Relaxed structures: YLuAl2O6

In YLuAl2O6 at 5 GPa, every Y atom was replaced by Sc or La. Each began in the structure of YLuAl2O6, and the atoms and the lattice relaxed at 5 GPa within its symmetry.

ScLuAl2O6 (P-3m1), at 5 GPa, relaxed in PBEsol (VASP):
{"group": "P-3m1", "cell": {"a": 3.261, "c": 11.362}, "sites": [["Al", "2d", "1/3", "2/3", 0.2462], ["Lu", "1b", 0, 0, 0.5], ["O", "2c", 0, 0, 0.2463], ["O", "2d", "1/3", "2/3", 0.0851], ["O", "2d", "1/3", "2/3", 0.4075], ["Sc", "1a", 0, 0, 0]]}

LaLuAl2O6 (P-3m1), at 5 GPa, relaxed in PBEsol (VASP):
{"group": "P-3m1", "cell": {"a": 3.481, "c": 11.289}, "sites": [["Al", "2d", "1/3", "2/3", 0.2624], ["La", "1a", 0, 0, 0], ["Lu", "1b", 0, 0, 0.5], ["O", "2c", 0, 0, 0.2631], ["O", "2d", "1/3", "2/3", 0.1036], ["O", "2d", "1/3", "2/3", 0.4192]]}
